Relaxed structures: Ga5P4As

Films of Ga5P4As with (11-20) faces were cut to different thicknesses. Each has the bulk's composition, and bare surfaces. Indices refer to the conventional cell of the ordered crystal (R3m). On the cubic axes of the simpler crystal in which P and As aren't told apart, (11-20) is of the type {110}. The in-plane lattice was held at the bulk's, and all atoms relaxed.

The (11-20) surface of Ga5P4As (R3m), 3.9 Å film, relaxed in PBEsol:
20
Lattice="15.9819 0 0 -0.9403 6.6482 0 0 0 14.9383" pbc="T T F"
As 11.143 5.141 6.147
P 14.907 1.2 6.316
P 8.306 2.432 6.319
P 1.735 3.827 6.326
P 4.554 6.443 6.325
Ga 12.854 0.545 7.194
Ga 6.252 1.808 7.203
Ga -0.319 3.206 7.216
Ga 9.049 4.467 7.173
Ga 2.496 5.835 7.211
Ga 2.967 2.511 7.727
Ga 12.384 3.869 7.744
Ga 5.782 5.132 7.735
Ga -0.789 6.53 7.723
Ga 9.52 1.143 7.765
P 2.205 0.502 8.612
P 5.024 3.119 8.613
P 14.437 4.524 8.622
P 7.836 5.756 8.62
As 11.613 1.817 8.792

The (11-20) surface of Ga5P4As (R3m), 5.8 Å film, relaxed in PBEsol:
30
Lattice="15.9819 0 0 -0.9403 6.6482 0 0 0 16.8766" pbc="T T F"
As 11.302 4.94 6.174
P 15.108 1.008 6.31
P 8.414 2.311 6.306
P 1.897 3.659 6.313
P 4.701 6.299 6.311
Ga 12.888 0.534 6.802
Ga 9.014 4.495 6.849
Ga 6.215 1.834 6.866
Ga -0.307 3.191 6.872
Ga 2.497 5.835 6.87
Ga 15.859 0.177 8.438
P 2.237 0.477 8.438
Ga 9.159 1.49 8.438
As 11.609 1.809 8.438
Ga 2.662 2.825 8.438
P 5.02 3.125 8.438
Ga 12.092 4.217 8.438
P 14.463 4.482 8.438
Ga 5.468 5.47 8.438
P 7.83 5.781 8.438
Ga 6.215 1.834 10.01
Ga -0.307 3.191 10.005
Ga 9.014 4.495 10.028
Ga 2.497 5.835 10.007
Ga 12.888 0.534 10.075
P 15.108 1.008 10.567
P 8.414 2.311 10.571
P 1.897 3.659 10.564
P 4.701 6.299 10.566
As 11.302 4.94 10.702

The (11-20) surface of Ga5P4As (R3m), 7.8 Å film, relaxed in PBEsol:
40
Lattice="15.9819 0 0 -0.9403 6.6482 0 0 0 18.8148" pbc="T T F"
As 11.293 4.946 6.101
P 15.113 1.008 6.304
P 8.42 2.304 6.308
P 1.91 3.659 6.314
P 4.688 6.307 6.311
Ga 12.922 0.479 6.881
Ga 9.064 4.453 6.941
Ga 6.255 1.796 6.978
Ga -0.257 3.151 6.975
Ga 2.523 5.8 6.984
Ga 15.903 0.112 8.345
Ga 9.24 1.41 8.337
Ga 2.731 2.758 8.342
Ga 12.171 4.128 8.257
Ga 5.529 5.403 8.33
P 2.262 0.438 8.496
As 11.664 1.756 8.486
P 5.069 3.083 8.499
P 14.507 4.437 8.477
P 7.869 5.729 8.48
P 14.977 1.113 10.338
P 8.34 2.405 10.335
P 1.792 3.763 10.318
As 11.194 5.08 10.329
P 4.599 6.407 10.316
Ga 5.999 2.079 10.485
Ga 15.433 3.436 10.47
Ga 8.77 4.734 10.478
Ga 2.261 6.082 10.472
Ga 12.641 0.804 10.558
Ga 2.993 2.476 11.831
Ga 5.785 5.12 11.837
Ga -0.727 6.475 11.84
Ga 9.534 1.128 11.874
Ga 12.452 3.803 11.933
P 2.38 0.335 12.501
P 5.158 2.983 12.503
P 14.643 4.332 12.511
P 7.95 5.628 12.507
As 11.763 1.622 12.714
